Relaxed structures: Zr3O

In Zr3O, one Zr atom in 18 was replaced by Nb or Bi. All runs used one cell of 24 atoms, in which the atoms and the lattice relaxed.

Nb substituting for Zr in Zr3O (P6322), 1 in 18, relaxed in r2SCAN:
24
Lattice="-2.8187 4.8646 5.1867 -2.8214 -4.8623 5.1832 5.6382 0.0034 5.1839" pbc="T T T"
Zr -0.967 -1.655 5.176
Zr 1.92 0.012 5.194
Zr -0.969 1.651 5.198
O -2.833 -1.61 6.465
O 2.818 -1.633 6.478
O -0.004 3.247 6.484
Zr -1.942 0.016 7.742
Zr -1.864 -3.193 7.785
Zr 0.974 -1.631 7.789
Zr 3.708 -0.011 7.799
Zr 0.959 1.641 7.783
Zr -1.859 3.233 7.792
O -0.002 -3.212 9.08
O -2.823 1.625 9.07
O 2.807 1.603 9.086
Zr 1.87 -3.185 10.355
Zr -0.945 -1.619 10.385
Zr -3.727 -0.005 10.356
Nb 1.944 -0.004 10.368
Zr -0.951 1.636 10.361
Zr 1.866 3.188 10.378
Zr 0.971 1.62 12.93
Zr 0.952 -1.643 12.952
Zr -1.928 0.007 12.972

Nb substituting for Zr in Zr3O (P6322), 1 in 18, relaxed in PBEsol:
24
Lattice="-2.7863 4.8125 5.151 -2.7879 -4.8006 5.1391 5.5725 0.0073 5.1441" pbc="T T T"
Zr -0.954 -1.625 5.134
Zr 1.895 0.016 5.153
Zr -0.954 1.633 5.158
O -2.801 -1.58 6.411
O 2.784 -1.606 6.426
O -0.002 3.212 6.437
Zr -1.844 -3.15 7.719
Zr 0.96 -1.604 7.727
Zr -1.915 0.023 7.688
Zr 3.669 -0.003 7.735
Zr 0.943 1.624 7.729
Zr -1.841 3.202 7.731
O -0.003 -3.172 9.006
O -2.791 1.615 9.004
O 2.776 1.59 9.019
Zr 1.849 -3.143 10.273
Zr -0.93 -1.589 10.302
Zr -3.686 0.006 10.28
Nb 1.921 0.007 10.288
Zr -0.937 1.624 10.283
Zr 1.845 3.163 10.302
Zr 0.937 -1.611 12.848
Zr 0.957 1.612 12.835
Zr -1.903 0.017 12.871

Nb substituting for Zr in Zr3O (P6322), 1 in 18, relaxed in HSE06:
24
Lattice="-2.8071 4.851 5.1643 -2.8097 -4.8522 5.1641 5.6137 0.0017 5.1626" pbc="T T T"
Zr -0.963 -1.655 5.153
Zr 1.909 0.012 5.177
Zr -0.97 1.645 5.182
O -2.823 -1.608 6.439
O 2.806 -1.63 6.452
O -0.006 3.241 6.457
Zr -1.935 0.013 7.707
Zr 0.958 1.635 7.743
Zr -1.854 -3.188 7.754
Zr 0.974 -1.627 7.762
Zr 3.691 -0.015 7.772
Zr -1.848 3.225 7.766
O -0.003 -3.205 9.044
O -2.809 1.616 9.031
O 2.789 1.591 9.049
Zr 1.861 -3.182 10.314
Zr -0.946 -1.62 10.342
Zr -3.714 -0.01 10.309
Nb 1.937 -0.01 10.326
Zr -0.951 1.632 10.321
Zr 1.855 3.178 10.331
Zr 0.949 -1.643 12.906
Zr -1.92 0.004 12.921
Zr 0.973 1.608 12.87

Bi substituting for Zr in Zr3O (P6322), 1 in 18, relaxed in r2SCAN:
24
Lattice="-2.8279 4.8503 5.1494 -2.8269 -4.9965 5.2875 5.6614 -0.0739 5.222" pbc="T T T"
Zr -1.018 -1.751 5.231
Zr 1.932 -0.079 5.249
Zr -1.025 1.61 5.192
O 2.873 -1.765 6.52
O -0.006 3.194 6.48
O -2.657 -1.953 6.687
Zr -1.938 -0.112 7.796
Zr 0.945 1.577 7.803
Zr -1.873 3.154 7.789
Zr 1.006 -1.801 7.854
Zr 3.697 -0.117 7.855
Zr -1.801 -3.402 7.962
O 2.968 1.745 8.947
O -2.821 1.513 9.103
O 0.07 -3.39 9.245
Zr -3.698 -0.15 10.428
Bi 1.581 -0.132 10.403
Zr -1.014 1.561 10.378
Zr 1.882 3.129 10.36
Zr 1.894 -3.428 10.528
Zr -0.998 -1.846 10.511
Zr 1.028 -1.827 12.989
Zr 0.999 1.482 13.018
Zr -1.938 -0.182 13.065

Bi substituting for Zr in Zr3O (P6322), 1 in 18, relaxed in PBEsol:
24
Lattice="-2.7894 4.8014 5.1168 -2.7876 -4.9422 5.2508 5.5832 -0.0719 5.1872" pbc="T T T"
Zr -1.007 -1.721 5.186
Zr 1.89 -0.078 5.214
Zr -1.013 1.593 5.161
O -0.007 3.163 6.438
O 2.825 -1.733 6.481
O -2.622 -1.92 6.643
Zr 0.933 1.563 7.749
Zr -1.843 3.12 7.744
Zr 0.992 -1.786 7.811
Zr -1.895 -0.111 7.752
Zr 3.656 -0.111 7.798
Zr -1.775 -3.375 7.903
O 2.924 1.728 8.885
O -2.788 1.496 9.047
O 0.062 -3.369 9.181
Bi 1.583 -0.127 10.328
Zr -0.999 1.546 10.317
Zr 1.846 3.095 10.289
Zr -0.985 -1.826 10.433
Zr -3.658 -0.142 10.367
Zr 1.859 -3.384 10.464
Zr 1.013 -1.789 12.899
Zr 0.991 1.473 12.92
Zr -1.898 -0.179 12.981

Bi substituting for Zr in Zr3O (P6322), 1 in 18, relaxed in HSE06:
24
Lattice="-2.8136 4.8296 5.1307 -2.8169 -4.9811 5.2716 5.6411 -0.0728 5.207" pbc="T T T"
Zr -1.013 -1.755 5.217
Zr 1.924 -0.08 5.228
Zr -1.018 1.603 5.175
O 2.862 -1.758 6.503
O -0.005 3.181 6.458
O -2.649 -1.954 6.657
Zr 1.008 -1.788 7.835
Zr -1.933 -0.114 7.765
Zr 3.683 -0.12 7.835
Zr 0.942 1.579 7.782
Zr -1.864 3.137 7.766
Zr -1.795 -3.39 7.939
O 2.955 1.741 8.926
O -2.804 1.499 9.072
O 0.072 -3.376 9.214
Zr -1.005 1.551 10.347
Zr 1.881 3.119 10.332
Zr -3.679 -0.16 10.387
Bi 1.584 -0.133 10.374
Zr 1.886 -3.42 10.489
Zr -0.987 -1.843 10.486
Zr 1.027 -1.831 12.946
Zr -1.935 -0.184 13.017
Zr 1.006 1.47 12.975
